Relaxed structures from a DFT study of N on O's site in LiNbO3 (R3c)

They can include metastable forms and reference structures, such as a clean host or a free molecule. Learned potentials proposed many of the starting structures, and made any amorphous part.

A periodic cell (Li16NNb16O47, charge +2, atomic moments summing to 0.7 μB), relaxed in r2SCAN:
80
Lattice="-5.1376 -8.8986 0 -10.2753 0 0 -5.1376 -2.9662 -9.2559" pbc="T T T"
Li -12.737 -7.467 -9.209
Li -10.228 -2.981 -9.213
Nb -15.282 -6.007 -8.669
Nb -17.89 -10.396 -8.595
Nb -12.854 -10.367 -8.532
Nb -10.265 -5.91 -8.549
O -9.334 -10.636 -7.848
O -17.293 -8.825 -7.681
O -12.151 -8.813 -7.661
O -9.262 -7.309 -7.653
O -14.618 -4.423 -7.703
O -9.558 -4.394 -7.665
O -11.809 -2.871 -7.679
O -14.51 -10.559 -7.65
O -14.439 -7.296 -7.624
O -11.91 -6.149 -7.638
O -6.76 -5.996 -7.62
O -6.665 -2.735 -7.543
Li -10.232 -8.943 -7.45
Li -15.408 -8.93 -6.883
Li -12.741 -4.514 -6.902
Li -7.697 -4.284 -6.907
Nb -7.592 -7.221 -6.461
Nb -4.965 -3.112 -6.403
Nb -12.795 -7.449 -6.178
Nb -10.283 -2.986 -6.225
N -10.078 -9.989 -5.495
O -8.958 -9.213 -5.48
O -16.389 -7.667 -5.356
O -13.646 -3.196 -5.37
O -8.582 -3.166 -5.368
O -16.09 -10.354 -5.334
O -13.847 -8.797 -5.336
O -13.511 -5.897 -5.345
O -8.365 -5.908 -5.334
O -11.234 -4.364 -5.342
O -6.079 -4.222 -5.347
O -11.173 -7.612 -5.238
Li -15.387 -5.937 -4.591
Li -10.228 -5.943 -4.63
Li -12.767 -1.6 -4.541
Li -7.94 -1.523 -4.514
Nb -15.445 -8.907 -3.909
Nb -12.82 -4.479 -3.909
Nb -7.688 -4.44 -3.925
Nb -10.297 -8.839 -3.74
O -14.755 -7.364 -3.057
O -6.686 -5.788 -3.054
O -7.001 -2.861 -3.084
O -12.027 -9.075 -3.049
O -6.852 -9.103 -3.044
O -9.467 -7.281 -3.039
O -11.809 -5.823 -3.016
O -9.351 -4.589 -3.016
O -4.226 -4.641 -3.049
O -12.179 -2.913 -3.019
O -9.306 -1.375 -3.018
O -4.202 -1.338 -2.921
Li -10.304 -2.96 -2.416
Li -12.882 -7.393 -2.311
Li -7.638 -7.404 -2.299
Li -5.113 -3.001 -2.314
Nb -10.218 -5.932 -1.627
Nb -5.125 -5.934 -1.619
Nb -7.681 -1.496 -1.619
Nb -2.542 -1.486 -1.562
O -13.474 -8.857 -0.769
O -11.207 -7.315 -0.758
O -13.709 -6.142 -0.768
O -8.349 -8.842 -0.666
O -6.123 -7.275 -0.716
O -8.578 -6.09 -0.693
O -10.952 -4.386 -0.7
O -5.776 -4.394 -0.714
O -8.644 -2.911 -0.706
O -3.525 -2.859 -0.693
O -6.027 -1.674 -0.705
O -11.131 -1.648 -0.703
Li -12.86 -4.497 -0.188
Li -15.346 -8.847 -0.116

A periodic cell (Li16NNb16O47, charge +2, atomic moments summing to 0.7 μB), relaxed in r2SCAN:
80
Lattice="-5.1376 -8.8986 0 -10.2753 0 0 -5.1376 -2.9662 -9.2559" pbc="T T T"
Li -15.44 -11.86 -9.251
Li -10.379 -11.854 -9.241
Nb -15.458 -5.999 -8.584
Nb -10.302 -5.92 -8.56
Nb -18.055 -10.385 -8.494
Nb -12.882 -10.361 -8.536
O -14.547 -10.563 -7.652
O -12.173 -8.839 -7.673
O -14.425 -7.321 -7.686
O -9.287 -7.284 -7.681
O -14.708 -4.461 -7.652
O -9.628 -4.38 -7.7
O -11.899 -2.857 -7.671
O -17.299 -8.856 -7.626
O -6.815 -6.156 -7.645
O -11.952 -6.137 -7.642
O -6.697 -2.787 -7.598
O -9.423 -10.53 -7.535
Li -7.726 -4.429 -7.059
Li -10.307 -8.787 -7.031
Li -15.4 -8.924 -6.92
Li -12.815 -4.502 -6.926
Nb -7.738 -7.534 -6.266
Nb -5.119 -3.164 -6.29
Nb -12.899 -7.426 -6.249
Nb -10.333 -2.97 -6.243
O -6.164 -4.52 -5.482
O -13.935 -8.773 -5.383
O -8.798 -8.846 -5.37
O -11.218 -7.808 -5.359
O -11.299 -4.355 -5.371
O -8.634 -3.192 -5.394
O -16.126 -10.349 -5.326
O -16.394 -7.613 -5.295
O -8.509 -5.955 -5.334
O -13.51 -5.903 -5.331
O -13.758 -3.157 -5.323
Li -13.181 -10.371 -4.676
Li -15.392 -5.966 -4.59
Li -10.422 -6.013 -4.649
N -6.023 -2.082 -4.6
Li -2.604 -1.508 -4.579
Nb -7.802 -4.64 -4.111
Nb -15.451 -8.887 -3.898
Nb -12.834 -4.425 -3.899
Nb -10.293 -8.884 -3.842
O -6.677 -2.733 -3.642
O -11.809 -5.809 -3.059
O -9.232 -1.377 -3.073
O -6.822 -9.078 -3
O -14.752 -7.364 -3.021
O -9.595 -7.353 -2.998
O -6.716 -5.755 -3.043
O -9.315 -4.578 -3.003
O -4.226 -4.649 -3.02
O -12.148 -2.909 -3.009
O -4.113 -1.34 -2.997
O -11.97 -9.016 -2.94
Li -12.859 -7.322 -2.311
Li -10.239 -2.963 -2.326
Li -7.705 -7.408 -2.247
Li -5.016 -2.97 -2.241
Nb -10.304 -5.95 -1.586
Nb -5.165 -5.922 -1.591
Nb -2.569 -1.476 -1.575
Nb -7.775 -1.37 -1.565
O -8.687 -2.847 -0.788
O -6.075 -1.693 -0.773
O -8.396 -8.849 -0.68
O -11.315 -7.273 -0.694
O -6.165 -7.286 -0.727
O -13.776 -6.132 -0.676
O -8.624 -6.12 -0.709
O -10.994 -4.386 -0.73
O -5.849 -4.372 -0.749
O -3.578 -2.85 -0.728
O -11.166 -1.651 -0.677
O -13.629 -8.836 -0.632
Li -7.726 -4.438 -0.03
Li -2.619 -4.446 -0.03

A periodic cell (Li38NNb38O113, charge +5), relaxed in r2SCAN:
190
Lattice="7.7065 10.3818 4.6279 12.8441 -1.4831 -4.6279 -5.1376 11.8649 -4.6279" pbc="T T T"
O 8.496 8.859 -7.732
O 6.229 10.635 -7.485
O 8.649 12.028 -7.344
Li 10.399 8.885 -7.001
Li 5.048 8.884 -6.932
Nb 10.419 15.081 -6.518
Nb 7.753 9.937 -6.43
Nb 10.271 5.954 -6.27
Nb 2.564 10.348 -6.256
N 8.418 12.371 -6.138
O 9.186 13.228 -5.61
O 9.301 4.559 -5.358
O 6.819 5.739 -5.375
O 11.94 5.752 -5.358
O 9.566 7.475 -5.378
O 11.806 9.034 -5.384
O -0.895 10.218 -5.351
O 4.259 10.165 -5.393
O 9.315 10.242 -5.373
O 1.929 11.93 -5.371
O 12.14 11.93 -5.365
O 11.878 14.619 -5.398
O 11.833 17.903 -5.382
O 12.211 2.953 -5.286
O 4.452 7.474 -5.342
O 6.732 8.879 -5.348
O 1.565 9.023 -5.347
O 4.187 13.448 -5.346
O 6.876 14.517 -5.325
O 9.567 16.309 -5.347
Li 0.103 11.781 -4.669
Li 7.697 16.353 -4.676
Li 10.297 2.946 -4.648
Li 7.7 7.329 -4.565
Li 2.563 7.417 -4.614
Li 12.847 7.456 -4.632
Li 12.752 16.264 -4.62
Li 10.364 11.721 -4.487
Li 4.878 11.79 -4.507
Nb -2.251 13.424 -4.171
Nb 15.333 17.603 -4.075
Nb 7.807 4.441 -3.967
Nb 2.528 13.334 -3.952
Nb 10.257 0.011 -3.937
Nb 12.839 4.541 -3.934
Nb 0.012 8.905 -3.91
Nb 5.097 8.894 -3.9
Nb 10.291 8.875 -3.942
Nb 12.819 13.351 -3.927
Nb 10.247 17.779 -3.924
Nb 7.658 13.509 -3.767
Li 12.778 1.693 -3.698
O 8.655 12.012 -3.18
O 5.833 1.569 -3.079
O 10.965 1.567 -3.089
O 13.874 3.12 -3.087
O 6.049 4.322 -3.079
O 8.395 5.991 -3.058
O 8.583 8.721 -3.057
O 10.927 10.435 -3.073
O 0.653 10.478 -3.059
O 5.814 10.506 -3.144
O 16.085 10.458 -3.051
O 0.871 13.185 -3.059
O 11.122 13.163 -3.086
O 3.25 14.892 -3.061
O 13.5 14.905 -3.074
O -1.834 14.954 -3.119
O 0.973 16.438 -3.059
O 16.404 16.408 -3.07
O 11.282 16.454 -3.055
O 3.464 17.605 -3.062
O 10.938 19.339 -3.059
O 8.623 -0.184 -3.035
O 3.562 3.105 -3.027
O 8.724 3.087 -3.017
O 11.211 4.265 -3.013
O 3.251 6.006 -3.046
O 13.546 6.032 -3.038
O 11.258 7.536 -3.047
O 0.998 7.558 -3.033
O 6.12 7.559 -3.027
O -1.679 8.706 -3.039
O 13.72 8.737 -3.04
O 3.442 8.752 -3.03
O -1.64 12.04 -3.029
O 3.537 12.001 -3.045
O 13.819 12.01 -3.035
O 5.996 13.215 -3.025
O 16.305 13.174 -3.045
O 8.481 14.929 -2.972
O 6.163 16.422 -3.041
O 8.588 17.625 -3.028
O 13.751 17.658 -3.04
Li 5.131 6.01 -2.388
Li 7.691 10.431 -2.389
Li 7.72 1.461 -2.319
Li 10.293 5.906 -2.27
Li 0.027 5.959 -2.32
Li 15.404 6.098 -2.323
Li 2.533 10.403 -2.301
Li 12.823 10.398 -2.311
Li -0.004 14.842 -2.276
Li 15.378 14.803 -2.322
Li 5.13 14.858 -2.283
Li 10.342 14.851 -2.277
Li 7.693 19.307 -2.318
Nb 5.262 3.118 -1.742
Nb 2.591 16.227 -1.676
Nb 10.316 2.924 -1.605
Nb 2.571 7.437 -1.591
Nb 12.835 7.447 -1.587
Nb 17.972 7.389 -1.619
Nb 7.764 7.487 -1.649
Nb -0.012 11.886 -1.613
Nb 5.104 11.852 -1.585
Nb 10.263 11.877 -1.617
Nb 15.402 11.855 -1.61
Nb 12.855 16.327 -1.603
Nb 7.696 16.375 -1.551
Nb 5.145 20.775 -1.597
O 4.28 1.578 -0.784
O 6.852 2.804 -0.76
O 6.753 6.04 -0.764
O 9.255 10.509 -0.784
O 6.804 11.693 -0.763
O 1.55 14.954 -0.751
O 1.828 17.808 -0.76
O 4.129 19.399 -0.765
O 1.892 0.076 -0.664
O 4.457 4.508 -0.74
O 9.667 4.472 -0.725
O 1.564 6.071 -0.749
O 11.85 6.068 -0.727
O 4.261 7.246 -0.749
O 9.381 7.235 -0.721
O 14.519 7.227 -0.737
O 17.36 8.936 -0.677
O 1.877 8.971 -0.718
O 7.004 8.954 -0.727
O 12.148 8.977 -0.721
O 4.133 10.493 -0.733
O 14.414 10.502 -0.732
O 19.615 10.541 -0.662
O 1.653 11.697 -0.73
O 11.921 11.693 -0.741
O 17.094 11.656 -0.724
O 4.447 13.407 -0.733
O 9.58 13.412 -0.739
O 14.747 13.407 -0.729
O 6.716 14.968 -0.729
O 11.844 14.957 -0.742
O 4.231 16.134 -0.732
O 9.376 16.17 -0.7
O 6.991 17.896 -0.706
O 1.679 20.556 -0.733
O 1.608 2.747 -0.644
Li 2.532 4.468 -0.197
Li 12.853 13.345 -0.087
Li 7.704 13.356 -0.061
Li 7.807 4.443 -0.041
Li 5.11 8.916 0.011
Li 10.273 8.923 0.018
Li 15.415 8.88 -0.002
Li 2.559 13.354 0.017
Li 5.14 17.818 -0.006
Nb 5.313 5.971 0.586
Nb 10.302 5.929 0.725
Nb 2.542 10.403 0.709
Nb 7.689 10.38 0.67
Nb 12.848 10.394 0.711
Nb 5.12 14.846 0.704
Nb 10.296 14.854 0.694
O 3.501 5.912 1.551
O 5.857 7.489 1.56
O 10.954 7.476 1.602
O 13.84 9.034 1.591
O 3.588 9.066 1.586
O 8.71 9.067 1.586
O 6.056 10.227 1.616
O 11.172 10.209 1.596
O 8.405 11.927 1.556
O 6.115 13.45 1.58
O 8.61 14.669 1.594
O 5.827 16.36 1.595
Li 10.284 11.866 2.107
Li 7.761 7.438 2.236
Li 5.103 11.856 2.306
Nb 7.684 13.355 2.894
Li 7.7 10.352 4.119

A periodic cell (Li16NNb16O47, charge +5), relaxed in r2SCAN:
80
Lattice="-5.1376 -8.8986 0 -10.2753 0 0 -5.1376 -2.9662 -9.2559" pbc="T T T"
Li -7.778 -7.44 -9.191
Li -10.448 -3.064 -9.154
Nb -13.236 -10.376 -9.075
Nb -15.409 -6.085 -8.57
Nb -17.968 -10.353 -8.514
Nb -10.211 -5.949 -8.545
O -14.527 -10.571 -7.703
O -9.175 -7.274 -7.664
O -11.851 -2.83 -7.652
O -9.405 -10.577 -7.561
O -17.28 -8.836 -7.624
O -14.345 -7.358 -7.649
O -11.887 -6.378 -7.632
O -6.728 -6.07 -7.57
O -14.523 -4.51 -7.618
O -9.633 -4.407 -7.624
O -6.869 -2.658 -7.534
O -12.102 -9.468 -7.29
Li -12.539 -4.579 -7.079
Li -15.395 -8.938 -6.881
Li -10.031 -8.759 -6.882
N -11.74 -10.56 -6.769
Li -7.779 -4.538 -6.814
Nb -4.78 -3.251 -6.374
Nb -7.662 -7.403 -6.201
Nb -10.281 -2.934 -6.196
Nb -12.884 -7.354 -6.112
O -11.281 -4.343 -5.361
O -6.067 -4.149 -5.354
O -16.105 -10.311 -5.328
O -13.849 -8.787 -5.323
O -8.765 -8.762 -5.339
O -11.171 -7.762 -5.33
O -16.303 -7.579 -5.276
O -13.548 -5.857 -5.275
O -8.326 -5.843 -5.333
O -8.59 -3.105 -5.34
O -13.628 -3.085 -5.235
Li -10.221 -5.878 -4.784
Li -7.7 -10.27 -4.623
Li -5.186 -5.906 -4.526
Li -7.881 -1.464 -4.423
Nb -15.407 -8.888 -3.897
Nb -12.807 -4.425 -3.877
Nb -7.708 -4.38 -3.897
Nb -10.171 -8.76 -3.782
O -11.897 -9.103 -3.057
O -6.653 -5.727 -3.058
O -4.145 -1.385 -3.112
O -6.819 -9.117 -2.998
O -14.777 -7.368 -2.954
O -11.843 -5.886 -3.049
O -9.383 -4.602 -3.032
O -4.169 -4.634 -2.984
O -7.016 -2.852 -3.027
O -9.264 -1.329 -3.005
O -9.467 -7.292 -2.915
O -12.059 -2.946 -2.934
Li -7.546 -7.368 -2.745
Li -12.909 -7.47 -2.296
Li -5.141 -2.953 -2.332
Li -10.137 -2.931 -2.347
Nb -10.425 -5.861 -1.68
Nb -5.143 -5.906 -1.571
Nb -2.5 -1.593 -1.643
Nb -7.684 -1.455 -1.584
O -8.588 -8.9 -0.791
O -13.466 -8.781 -0.723
O -11.215 -7.239 -0.674
O -13.771 -6.122 -0.657
O -8.641 -5.871 -0.701
O -5.824 -4.388 -0.709
O -11.033 -4.346 -0.693
O -3.574 -2.857 -0.731
O -8.774 -2.784 -0.729
O -6.24 -7.26 -0.646
O -6.074 -1.707 -0.632
O -11.247 -1.575 -0.553
Li -15.369 -8.829 -0.379
Li -7.665 -4.234 -0.108

A periodic cell (Li38NNb38O113, charge +5), relaxed in r2SCAN:
190
Lattice="7.7065 10.3818 4.6279 12.8441 -1.4831 -4.6279 -5.1376 11.8649 -4.6279" pbc="T T T"
O 8.55 8.842 -7.702
O 8.556 11.653 -7.598
O 5.958 10.699 -7.536
Li 10.508 8.792 -6.956
Li 7.933 13.447 -6.932
Li 5.081 8.792 -6.834
N 6.214 11.711 -6.804
Nb 8.055 10.074 -6.427
Nb 2.579 10.397 -6.26
Nb 10.257 14.851 -6.252
Nb 10.286 5.958 -6.242
O 9.255 4.606 -5.38
O 4.515 7.507 -5.373
O 9.603 7.511 -5.382
O 1.593 9.04 -5.368
O 6.762 9.163 -5.404
O 4.25 10.235 -5.371
O 1.886 11.941 -5.379
O 12.155 11.934 -5.36
O 4.138 13.446 -5.363
O 9.216 13.43 -5.397
O 6.818 14.458 -5.411
O 11.954 14.647 -5.373
O 11.839 17.887 -5.382
O 12.133 2.998 -5.334
O 6.833 5.742 -5.316
O 11.934 5.736 -5.314
O 11.875 9.004 -5.344
O -0.882 10.217 -5.336
O 9.491 10.234 -5.311
O 9.578 16.325 -5.315
Li 10.258 3.14 -4.741
Li 2.613 7.419 -4.626
Li 7.728 7.412 -4.581
Li 12.867 7.399 -4.631
Li 0.007 11.858 -4.604
Li 10.287 11.885 -4.592
Li 12.785 16.298 -4.618
Li 7.691 16.376 -4.619
Li 4.949 11.865 -4.453
Nb 15.361 17.613 -4.055
Nb 12.786 13.413 -3.971
Nb 7.739 4.43 -3.909
Nb 12.869 4.456 -3.94
Nb 0.056 8.912 -3.914
Nb 5.158 8.913 -3.925
Nb 10.33 8.86 -3.876
Nb -2.535 13.329 -3.925
Nb 2.529 13.327 -3.938
Nb 10.286 17.792 -3.891
Nb 7.807 13.494 -3.848
O 8.6 -0.174 -3.13
O 8.811 3.013 -3.08
O 13.897 3.087 -3.068
O 6.182 7.558 -3.082
O 5.846 10.483 -3.089
O 16.068 10.45 -3.073
O 8.695 11.981 -3.115
O 13.761 11.966 -3.078
O 6.076 13.135 -3.138
O 11.153 13.189 -3.053
O 16.282 13.172 -3.102
O 1.002 16.42 -3.065
O 6.185 16.419 -3.064
O 16.425 16.417 -3.069
O 5.825 1.541 -3.035
O 3.567 3.087 -3.035
O 11.215 4.088 -3.019
O 6.071 4.246 -3.028
O 8.428 5.94 -3.016
O 3.272 5.99 -3.033
O 13.526 5.961 -3.027
O 1.027 7.54 -3.048
O 11.283 7.476 -3.032
O -1.632 8.671 -3.043
O 3.506 8.725 -3.037
O 8.635 8.693 -3.045
O 13.735 8.684 -3.034
O 10.965 10.427 -3.024
O 0.689 10.462 -3.036
O -1.59 11.97 -3.023
O 3.554 12.001 -3.05
O 0.874 13.17 -3.047
O -1.902 14.858 -3.031
O 3.264 14.878 -3.041
O 8.491 14.943 -2.978
O 13.535 14.893 -3.044
O 11.304 16.44 -3.037
O 3.492 17.6 -3.039
O 8.617 17.631 -3.012
O 13.78 17.637 -3.021
O 10.982 19.345 -3.05
O 11.007 0.928 -2.732
Li 5.176 5.945 -2.361
Li 7.73 10.375 -2.36
Li 7.724 1.469 -2.335
Li 0.013 5.945 -2.326
Li 10.308 5.925 -2.288
Li 15.399 5.948 -2.302
Li 12.793 10.324 -2.315
Li 2.587 10.385 -2.299
Li -0.008 14.818 -2.321
Li 5.193 14.804 -2.33
Li 15.451 14.837 -2.291
Li 7.741 19.303 -2.295
Li 10.34 14.87 -2.219
Nb 15.206 11.913 -1.764
Nb 2.618 16.221 -1.659
Nb 5.152 2.934 -1.628
Nb -0.022 2.975 -1.612
Nb 2.587 7.408 -1.609
Nb 7.727 7.409 -1.599
Nb 12.84 7.397 -1.594
Nb 0.015 11.869 -1.575
Nb 5.174 11.865 -1.626
Nb 10.274 11.874 -1.607
Nb 12.88 16.299 -1.585
Nb 7.707 16.372 -1.551
Nb 5.166 20.764 -1.589
Nb 10.214 3.018 -1.54
O 17.123 8.87 -0.85
O 17.054 11.87 -0.822
O 4.502 13.426 -0.769
O 1.851 17.832 -0.763
O 4.122 19.4 -0.763
O 1.891 0.056 -0.718
O 4.129 1.607 -0.703
O 1.615 2.754 -0.688
O 6.817 2.797 -0.728
O 4.438 4.489 -0.727
O 9.571 4.485 -0.667
O 1.565 6.048 -0.735
O 6.709 6.049 -0.746
O 11.828 6.019 -0.743
O 4.255 7.235 -0.721
O 9.395 7.211 -0.706
O 14.509 7.17 -0.726
O 7.033 8.949 -0.741
O 1.904 8.964 -0.745
O 12.176 8.951 -0.728
O 4.171 10.538 -0.722
O 9.279 10.51 -0.743
O 14.446 10.517 -0.74
O 1.688 11.687 -0.727
O 6.819 11.699 -0.708
O 11.946 11.69 -0.731
O 9.596 13.412 -0.723
O 14.713 13.416 -0.744
O 1.585 14.947 -0.73
O 6.724 14.971 -0.731
O 11.854 14.97 -0.714
O 4.259 16.163 -0.729
O 9.385 16.156 -0.687
O 7.011 17.892 -0.712
O 1.622 20.638 -0.657
O 19.481 10.511 -0.625
Li 5.142 8.91 -0.08
Li 2.617 13.333 -0.081
Li 2.53 4.422 -0.021
Li 7.684 4.473 0.02
Li 15.234 8.799 0.01
Li 10.276 8.907 -0.005
Li 7.697 13.359 0.01
Li 12.827 13.362 0.024
Li 5.166 17.828 0.022
Nb 17.599 10.364 0.107
Nb 5.111 5.84 0.642
Nb 2.555 10.357 0.703
Nb 7.735 10.359 0.691
Nb 12.827 10.387 0.704
Nb 10.271 14.835 0.73
Nb 5.14 14.856 0.703
Nb 10.318 5.964 0.752
O 3.579 8.994 1.545
O 3.476 5.741 1.615
O 5.869 7.425 1.577
O 11.008 7.481 1.61
O 8.728 9.012 1.577
O 13.851 9.028 1.56
O 6.051 10.163 1.583
O 11.173 10.207 1.595
O 8.356 11.886 1.643
O 6.127 13.47 1.571
O 8.6 14.629 1.627
O 5.832 16.363 1.609
Li 5.129 11.836 1.675
Li 7.802 7.37 2.204
Li 10.259 11.867 2.313
Nb 5.195 8.708 2.885
Li 7.725 10.411 4.216

A periodic cell (Li16NNb16O47, charge +5), relaxed in r2SCAN:
80
Lattice="-5.1376 -8.8986 0 -10.2753 0 0 -5.1376 -2.9662 -9.2559" pbc="T T T"
Li -12.77 -7.465 -9.192
Li -10.179 -3.023 -9.211
Nb -17.654 -10.3 -8.735
Nb -15.352 -6.058 -8.719
Nb -10.299 -5.852 -8.587
Nb -12.878 -10.391 -8.502
O -17.241 -8.779 -7.689
O -12.281 -8.805 -7.68
O -9.172 -7.209 -7.721
O -14.616 -4.437 -7.71
O -9.638 -4.339 -7.672
O -14.529 -10.589 -7.623
O -14.47 -7.282 -7.6
O -11.872 -6.205 -7.58
O -6.746 -5.869 -7.597
O -11.915 -2.81 -7.62
O -9.269 -10.286 -7.398
O -6.614 -2.69 -7.412
Li -10.553 -8.338 -7.283
Li -12.713 -4.509 -6.952
Li -7.835 -4.265 -6.941
Li -15.422 -8.954 -6.841
Nb -7.549 -7.141 -6.473
Nb -5.094 -3.422 -6.353
N -9.531 -10.023 -6.188
Nb -12.936 -7.46 -6.177
Nb -10.34 -2.983 -6.196
O -8.871 -9.104 -5.603
O -11.157 -7.849 -5.383
O -16.129 -10.349 -5.3
O -13.887 -8.82 -5.301
O -16.371 -7.642 -5.346
O -8.43 -5.973 -5.286
O -13.552 -5.915 -5.306
O -6.124 -4.493 -5.277
O -11.331 -4.354 -5.343
O -13.804 -3.17 -5.309
O -8.632 -3.234 -5.348
Li -10.323 -5.947 -4.811
Li -15.411 -6.037 -4.472
Li -12.777 -1.673 -4.451
Li -8.04 -1.581 -4.503
Nb -15.513 -8.889 -3.896
Nb -12.861 -4.505 -3.865
Nb -7.719 -4.461 -3.885
Nb -10.338 -8.756 -3.751
O -7.053 -2.868 -3.106
O -4.227 -1.339 -3.138
O -6.912 -9.104 -3.042
O -12.006 -9.027 -2.973
O -14.823 -7.365 -3.014
O -9.507 -7.313 -3
O -11.844 -5.869 -3.007
O -4.251 -4.685 -2.981
O -9.427 -4.568 -2.982
O -12.21 -2.932 -3.02
O -9.312 -1.319 -2.975
O -6.771 -5.796 -2.941
Li -10.342 -2.874 -2.478
Li -12.968 -7.366 -2.383
Li -5.148 -2.978 -2.362
Li -7.663 -7.445 -2.23
Nb -10.192 -5.823 -1.669
Nb -5.19 -5.945 -1.557
Nb -2.59 -1.49 -1.592
Nb -7.749 -1.445 -1.586
O -3.624 -2.839 -0.778
O -8.366 -8.854 -0.661
O -11.138 -7.351 -0.745
O -13.756 -6.211 -0.677
O -8.631 -6.113 -0.677
O -11.062 -4.431 -0.65
O -8.696 -2.901 -0.702
O -11.186 -1.692 -0.73
O -6.066 -1.662 -0.72
O -13.528 -8.862 -0.613
O -6.148 -7.32 -0.648
O -5.822 -4.426 -0.646
Li -15.439 -8.934 -0.288
Li -2.751 -4.47 -0.173
